Relaxed structures: Sb2Te3

In Sb2Te3, one Te atom in 21 (3-fold site) was replaced by Br, I or Bi. All runs used one cell of 35 atoms, in which the atoms and the lattice relaxed.

Sb2Te3 (R-3m), relaxed in PBE+D3(BJ) (VASP):
{"group": "R-3m", "cell": {"a": 4.279, "c": 30.081}, "sites": [["Sb", "6c", 0, 0, 0.3985], ["Te", "3a", 0, 0, 0], ["Te", "6c", 0, 0, 0.2115]]}

Br substituting for Te (3-fold site) in Sb2Te3 (R-3m), 1 in 21, relaxed in PBE+D3(BJ) (VASP):
{"group": "R3", "cell": {"a": 11.389, "c": 29.742}, "sites": [["Br", "3a", 0, 0, 0.6445], ["Sb", "3a", 0, 0, 0.0276], ["Sb", "3a", 0, 0, 0.8257], ["Sb", "9b", 0.0489, 0.237, 0.493], ["Sb", "9b", 0.0498, 0.2496, 0.7], ["Sb", "9b", 0.1413, 0.7112, 0.0284], ["Sb", "9b", 0.1418, 0.7169, 0.8292], ["Te", "3a", 0, 0, 0.2181], ["Te", "3a", 0, 0, 0.4281], ["Te", "9b", 0.0454, 0.2383, 0.3058], ["Te", "9b", 0.0463, 0.2367, 0.0934], ["Te", "9b", 0.0466, 0.2363, 0.8841], ["Te", "9b", 0.141, 0.7136, 0.4286], ["Te", "9b", 0.1431, 0.7168, 0.6391], ["Te", "9b", 0.1447, 0.7139, 0.217]]}

I substituting for Te (3-fold site) in Sb2Te3 (R-3m), 1 in 21, relaxed in PBE+D3(BJ) (VASP):
{"group": "R3", "cell": {"a": 11.41, "c": 29.859}, "sites": [["I", "3a", 0, 0, 0.9314], ["Sb", "3a", 0, 0, 0.5432], ["Sb", "3a", 0, 0, 0.7454], ["Sb", "9b", 0.0437, 0.8073, 0.2092], ["Sb", "9b", 0.0528, 0.8105, 0.4094], ["Sb", "9b", 0.1303, 0.4134, 0.5372], ["Sb", "9b", 0.1454, 0.4293, 0.7453], ["Te", "3a", 0, 0, 0.1433], ["Te", "3a", 0, 0, 0.354], ["Te", "9b", 0.0468, 0.8086, 0.8095], ["Te", "9b", 0.0481, 0.8086, 0.0222], ["Te", "9b", 0.0498, 0.8104, 0.5983], ["Te", "9b", 0.1402, 0.4293, 0.9316], ["Te", "9b", 0.1427, 0.4307, 0.3542], ["Te", "9b", 0.1457, 0.4288, 0.144]]}

Bi substituting for Te (3-fold site) in Sb2Te3 (R-3m), 1 in 21, relaxed in PBE+D3(BJ) (VASP):
{"group": "R3", "cell": {"a": 11.289, "c": 30.15}, "sites": [["Bi", "3a", 0, 0, 0.06], ["Sb", "3a", 0, 0, 0.2573], ["Sb", "3a", 0, 0, 0.4606], ["Sb", "9b", 0.0478, 0.233, 0.1218], ["Sb", "9b", 0.0508, 0.2402, 0.9232], ["Sb", "9b", 0.1414, 0.7116, 0.4599], ["Sb", "9b", 0.145, 0.7145, 0.254], ["Te", "3a", 0, 0, 0.6455], ["Te", "3a", 0, 0, 0.8578], ["Te", "9b", 0.0461, 0.2368, 0.7356], ["Te", "9b", 0.0466, 0.2384, 0.313], ["Te", "9b", 0.0506, 0.2406, 0.5254], ["Te", "9b", 0.1428, 0.7169, 0.6463], ["Te", "9b", 0.1434, 0.7128, 0.0694], ["Te", "9b", 0.145, 0.7147, 0.8575]]}
